Orthorhombic AlInGa4P2As4 from first principles

AlInGa4P2As4 was built from InGa2PAs2 (I-4m2; itself made from GaAs by substitution) by replacing 50% of the In by Al in an ordered pattern.

Our DFT code relaxed the cell in HSE06, with our DFT code's soft PAW datasets, plane waves to 420 eV, Gaussian smearing of 0.02 eV. A copy was also relaxed with r2SCAN (our DFT code) and the machine-learned potential PET-OMat-S+D3(BJ).

Computing times, on virtual CPUs of a shared AMD EPYC server
Method | k-points | One run
HSE06 (our DFT code) | 5×5×5 | 94 s on 6 CPUs
r2SCAN (our DFT code) | 5×5×5 | 2.5 min on 1 CPU
MS2 (GPAW) | 5×5×5 | not given
HSEsol (our DFT code) | 3×3×3 | 76 s on 2 CPUs
PET-OMat-S+D3(BJ) | n/a | under 1 s on 1 CPU
One run is the wall time to compute the 12-atom cell from scratch, at fixed geometry with those k-points, plus any analysis of its bands, orbitals and charges, which differs between methods. Semilocal runs correct the energies, forces and stresses of HSEsol (our DFT code) for a coarse k-mesh, and a single run's time leaves them out.

The formation energy's elemental references include orthorhombic P.

Band gap (eV): HSE06 gives 1.71, r2SCAN gives 1.39
Formation energy (eV/atom): HSE06 gives −0.469, r2SCAN gives −0.475, PET-OMat-S+D3(BJ) gives −0.306
Volume per atom (Å³): HSE06 gives 22.89, r2SCAN gives 22.76, PET-OMat-S+D3(BJ) gives 22.78
Bulk modulus (GPa): PET-OMat-S+D3(BJ) gives 69

In HSE06 the gap is direct in this ordered cell. OptB88-vdW in the program VASP disagrees on the band gap, giving 0.55 eV. BEEF-vdW typically makes a semiconductor's gap 0.9 eV too narrow. BEEF-vdW in the program VASP disagrees on the band gap, giving 0.59 eV. The tight-binding model GFN1-xTB has no result, as it failed a test of convergence.

At 0 K, HSE06 finds no imaginary vibration at the zone centre.

The crystal is orthorhombic, C222 (No. 21), with a = 5.672 Å, b = 17.074 Å, c = 5.671 Å. Its sites are P 4k (1/4, 1/4, 0.254); Ga 4g (0, 0.3269, 0), 4h (0, 0.1716, 1/2); As 8l (0.261, 0.5894, 0.238); Al 2a (0, 0, 0); In 2c (0, 1/2, 1/2).